Magnetic moments of Rb4CdMn3F12 (Cmmm)

The starting structure is that of K4MgCu3F12 (Cmmm), with Cu replaced by Mn, K replaced by Rb, and Mg replaced by Cd.

Method
VASP relaxed the atoms and the lattice in PBE+U, with PBE PAW potentials (F, Mn_pv, Rb_sv, Cd), a 520 eV cutoff, Gaussian smearing of 0.05 eV, U = 3.9 eV on Mn d and 3×3×5 k-points along the computed cell's own vectors. r2SCAN was run once at that geometry, with no U, from the same starting spins. The spins are collinear and spin–orbit coupling is left out, so no moment has an orbital part. An atom's moment is the part within a sphere round it, so the atoms' moments needn't add up to the cell's. In a test, such moments on V to Ni lay typically 0.2 to 0.4 μB from measured ordered moments. In a test, a search of spin orders like the one below ended with antiparallel spins for three in four known antiferromagnets, and with parallel ones for seven in eight ferromagnets.

Computing times, on virtual CPUs of a shared server
Method | k-points | Work | Runs | Total CPU time
PBE+U (VASP) | 3×3×5 | 1 cell of 20 atoms, relaxed | 6 | 3.1 h
r2SCAN (VASP) | 3×3×5 | 1 cell of 20 atoms, fixed geometry | 1 | 54 min
A total includes any relaxation, mostly from another method's geometry, and further runs for band edges, spin states, other properties or references, whose cells and meshes can differ.

The PBE+U formation energy is against the pure elements, each relaxed by the same method but with no U on Mn. It includes the fitted corrections of Wang et al. (2021) that the Materials Project uses: −0.462 eV for each F and −1.668 eV for each Mn. In a test on known compounds, such values lay typically 0.05 eV per atom from measured enthalpies, and over 0.18 in one case of ten. It doesn't show whether the crystal is stable against other compounds.

Structure
The crystal is orthorhombic (Cmmm). Its 20-atom cell in extended XYZ format, in Å:
20
Lattice="4.3574 -8.7067 0 4.3574 8.7067 0 0 0 4.371" pbc="T T T"
F 2.252 0 0
F 2.179 4.353 0
F 6.463 0 0
F 2.179 -4.353 0
F 4.357 -2.174 0
F 4.357 2.174 0
F 4.357 6.434 0
F 4.357 -6.434 0
F 4.357 0 2.186
F 4.357 4.307 2.186
F 0 0 2.186
F 4.357 -4.307 2.186
Mn 4.357 -4.314 0
Mn 4.357 0 0
Mn 4.357 4.314 0
Rb 6.52 -2.205 2.186
Rb 6.52 2.205 2.186
Rb 2.195 -2.205 2.186
Rb 2.195 2.205 2.186
Cd 0 0 0

Spin moments in μB, in the same order of atoms:
PBE+U: 0.02 0.00 0.02 0.00 0.04 0.00 −0.02 0.02 0.04 −0.04 0.00 0.04 4.68 4.67 −4.67 0.00 0.00 0.00 0.00 0.01
r2SCAN: 0.03 0.00 0.03 0.00 0.05 0.00 −0.02 0.03 0.05 −0.05 0.00 0.05 4.62 4.62 −4.61 0.00 0.00 0.00 0.00 0.01

Results
Net spin moment of the 20-atom cell: PBE+U gives 5.00 μB, r2SCAN gives 4.99 μB
Formation energy: PBE+U gives −2.949 eV/atom
Volume: PBE+U gives 16.58 Å³ per atom

In PBE+U the state given has antiparallel spins that don't cancel, and a gap at the computed k-points. Its spins started with sizes of 5 μB on Mn. The crystal was first relaxed from a start with parallel spins, and two other patterns of signs were then tried at that geometry. The lower lay 6 meV per atom of Mn below the first state, so it was relaxed in its turn and is the one given. The first had parallel spins, with a net moment of 15.00 μB for this cell. So small a difference leaves the true order open. The relaxation kept the symmetry of the atoms and their starting spins. Any distortions of under 0.02 Å were then averaged out.